Relaxed structures: EuNi2Ge2

In EuNi2Ge2, every Ni atom was replaced by Co, Zn, Ru or Ir. Each began in the structure of EuNi2Ge2, and the atoms and the lattice relaxed within its symmetry.

EuCo2Ge2 (I4/mmm), spin-polarized, relaxed in PBE (VASP):
{"group": "I4/mmm", "cell": {"a": 4.0, "c": 10.452}, "sites": [["Co", "4d", 0, 0.5, 0.25], ["Eu", "2a", 0, 0, 0], ["Ge", "4e", 0, 0, 0.3668]]}

EuZn2Ge2 (I4/mmm), spin-polarized, unstable to distortion according to a learned potential, relaxed in PBE (VASP):
{"group": "I4/mmm", "cell": {"a": 4.28, "c": 10.944}, "sites": [["Eu", "2a", 0, 0, 0], ["Ge", "4e", 0, 0, 0.3833], ["Zn", "4d", 0, 0.5, 0.25]]}

EuRu2Ge2 (I4/mmm), spin-polarized, relaxed in PBE (VASP):
{"group": "I4/mmm", "cell": {"a": 4.296, "c": 10.164}, "sites": [["Eu", "2a", 0, 0, 0], ["Ge", "4e", 0, 0, 0.3656], ["Ru", "4d", 0, 0.5, 0.25]]}

EuIr2Ge2 (I4/mmm), spin-polarized, relaxed in PBE (VASP):
{"group": "I4/mmm", "cell": {"a": 4.197, "c": 10.584}, "sites": [["Eu", "2a", 0, 0, 0], ["Ge", "4e", 0, 0, 0.3748], ["Ir", "4d", 0, 0.5, 0.25]]}

EuZn2Ge2 (I4/mmm), held on the lattice of EuNi2Ge2, spin-polarized, relaxed in PBE (VASP):
{"group": "I4/mmm", "cell": {"a": 4.135, "c": 10.057}, "sites": [["Eu", "2a", 0, 0, 0], ["Ge", "4e", 0, 0, 0.382], ["Zn", "4d", 0, 0.5, 0.25]]}
